Relaxed structures: Zr2TiVS8

In Zr2TiVS8, every V atom was replaced by Mo, Ta or W. Each began in the structure of Zr2TiVS8, and the atoms and the lattice relaxed within its symmetry.

Zr2TiVS8 (P-3m1), spin-polarized, relaxed in rev-vdW-DF2 (VASP):
{"group": "P-3m1", "cell": {"a": 3.504, "c": 22.737}, "sites": [["S", "2d", "1/3", "2/3", 0.0583], ["S", "2d", "1/3", "2/3", 0.3153], ["S", "2d", "1/3", "2/3", 0.5606], ["S", "2d", "1/3", "2/3", 0.8194], ["Ti", "1b", 0, 0, 0.5], ["V", "1a", 0, 0, 0], ["Zr", "2c", 0, 0, 0.2479]]}

Zr2TiMoS8 (P-3m1), unstable to distortion according to a learned potential, relaxed in rev-vdW-DF2 (VASP):
{"group": "P-3m1", "cell": {"a": 3.49, "c": 22.902}, "sites": [["Mo", "1a", 0, 0, 0], ["S", "2d", "1/3", "2/3", 0.0624], ["S", "2d", "1/3", "2/3", 0.3162], ["S", "2d", "1/3", "2/3", 0.5604], ["S", "2d", "1/3", "2/3", 0.8181], ["Ti", "1b", 0, 0, 0.5], ["Zr", "2c", 0, 0, 0.2492]]}

Zr2TiWS8 (P-3m1), unstable to distortion according to a learned potential, relaxed in rev-vdW-DF2 (VASP):
{"group": "P-3m1", "cell": {"a": 3.489, "c": 22.957}, "sites": [["S", "2d", "1/3", "2/3", 0.0622], ["S", "2d", "1/3", "2/3", 0.3166], ["S", "2d", "1/3", "2/3", 0.5603], ["S", "2d", "1/3", "2/3", 0.8174], ["Ti", "1b", 0, 0, 0.5], ["W", "1a", 0, 0, 0], ["Zr", "2c", 0, 0, 0.2499]]}

Zr2TiTaS8 (P-3m1), held on the lattice of Zr2TiVS8, relaxed in r2SCAN+D3(BJ) (VASP):
{"group": "P-3m1", "cell": {"a": 3.522, "c": 22.856}, "sites": [["S", "2d", "1/3", "2/3", 0.0632], ["S", "2d", "1/3", "2/3", 0.3177], ["S", "2d", "1/3", "2/3", 0.5593], ["S", "2d", "1/3", "2/3", 0.8141], ["Ta", "1a", 0, 0, 0], ["Ti", "1b", 0, 0, 0.5], ["Zr", "2c", 0, 0, 0.252]]}

Zr2TiTaS8 (P-3m1), held on the lattice of Zr2TiVS8, relaxed in rev-vdW-DF2 (VASP):
{"group": "P-3m1", "cell": {"a": 3.506, "c": 22.713}, "sites": [["S", "2d", "1/3", "2/3", 0.0647], ["S", "2d", "1/3", "2/3", 0.319], ["S", "2d", "1/3", "2/3", 0.5605], ["S", "2d", "1/3", "2/3", 0.8154], ["Ta", "1a", 0, 0, 0], ["Ti", "1b", 0, 0, 0.5], ["Zr", "2c", 0, 0, 0.252]]}
